Relaxed structures: SiGe2N4

In SiGe2N4, one Ge atom in 8 was replaced by Ga or Sb. All runs used one cell of 28 atoms, in which the atoms and the lattice relaxed.

Ga substituting for Ge in SiGe2N4 (I-42d), 1 in 8, spin-polarized, relaxed in r2SCAN (VASP):
28
Lattice="0 -0.0102 6.6165 -6.7671 0 0 0 -6.7373 0.0105" pbc="T T T"
Ge -1.677 -2.601 0.019
N -3.583 -6.469 0.126
N -3.211 -3.641 0.163
Si 0 -5.046 0.842
N -5.325 -1.851 1.497
N -1.401 -1.576 1.497
Ge -4.269 -3.371 1.659
Ga -2.473 -0.003 1.654
N -1.401 -5.166 1.822
N -5.325 -4.891 1.822
Si 0 -1.696 2.477
N -3.211 -3.102 3.156
N -3.583 -0.273 3.193
Ge -5.079 -5.972 3.32
Ge -1.677 -4.141 3.299
N -0.159 -3.098 3.496
N -6.611 -0.267 3.474
Si -3.4 -1.68 4.159
N -1.963 -5.222 4.79
N -4.815 -4.875 4.783
Ge -5.861 -3.376 4.968
Ge -0.92 -0.008 4.962
N -1.963 -1.531 5.145
N -4.815 -1.878 5.153
Si -3.4 -5.072 5.777
N -0.159 -3.655 6.439
N -6.611 -6.485 6.461
Ge -5.079 -0.781 6.615

Sb substituting for Ge in SiGe2N4 (I-42d), 1 in 8, spin-polarized, relaxed in r2SCAN (VASP):
28
Lattice="0 -0.0077 6.6314 -6.8412 0 0 0 -6.8342 0.0079" pbc="T T T"
N -3.709 -6.549 0.046
N -3.247 -3.719 0.137
Si -6.784 -5.075 0.828
N -5.355 -1.888 1.498
N -1.349 -1.779 1.5
Ge -4.289 -3.419 1.662
Sb -2.448 -0.002 1.658
N -1.349 -5.059 1.824
N -5.355 -4.95 1.826
Si -6.784 -1.764 2.496
N -3.247 -3.119 3.186
Ge -5.196 -6.04 3.333
Ge -1.675 -4.114 3.348
N -3.709 -0.289 3.278
N -0.13 -3.122 3.54
N -6.727 -0.277 3.453
Si -3.458 -1.716 4.218
N -1.997 -5.295 4.776
N -4.885 -4.937 4.773
Ge -5.896 -3.423 4.978
Ge -0.957 -0.006 4.974
N -4.885 -1.909 5.182
N -1.997 -1.551 5.179
Si -3.458 -5.13 5.737
N -0.13 -3.724 6.415
N -6.727 -6.569 6.502
Ge -1.675 -2.732 6.607
Ge -5.196 -0.806 6.622

Sb substituting for Ge in SiGe2N4 (I-42d), 1 in 8, spin-polarized, relaxed in PBEsol (VASP) (doubtful):
28
Lattice="0 -0.0048 6.6196 -6.8335 0 0 0 -6.8443 0.0049" pbc="T T T"
Ge -5.185 -0.793 0
N -3.683 -6.566 0.07
N -3.266 -3.711 0.116
Si -6.78 -5.071 0.824
N -5.347 -1.891 1.496
N -1.387 -1.836 1.529
Ge -4.285 -3.423 1.657
Sb -2.394 -0.001 1.655
N -5.347 -4.956 1.819
N -1.387 -5.011 1.786
Si -6.78 -1.775 2.49
N -3.266 -3.136 3.198
N -3.683 -0.28 3.245
Ge -5.185 -6.054 3.314
Ge -1.675 -4.102 3.341
N -6.737 -0.262 3.423
N -0.117 -3.134 3.539
Si -3.449 -1.71 4.206
N -1.985 -5.298 4.766
N -4.889 -4.969 4.774
Ge -5.868 -3.426 4.967
Ge -0.956 -0.004 4.965
N -4.889 -1.882 5.16
N -1.985 -1.554 5.169
Si -3.449 -5.142 5.729
N -0.117 -3.718 6.395
N -6.737 -6.59 6.511
Ge -1.675 -2.75 6.594
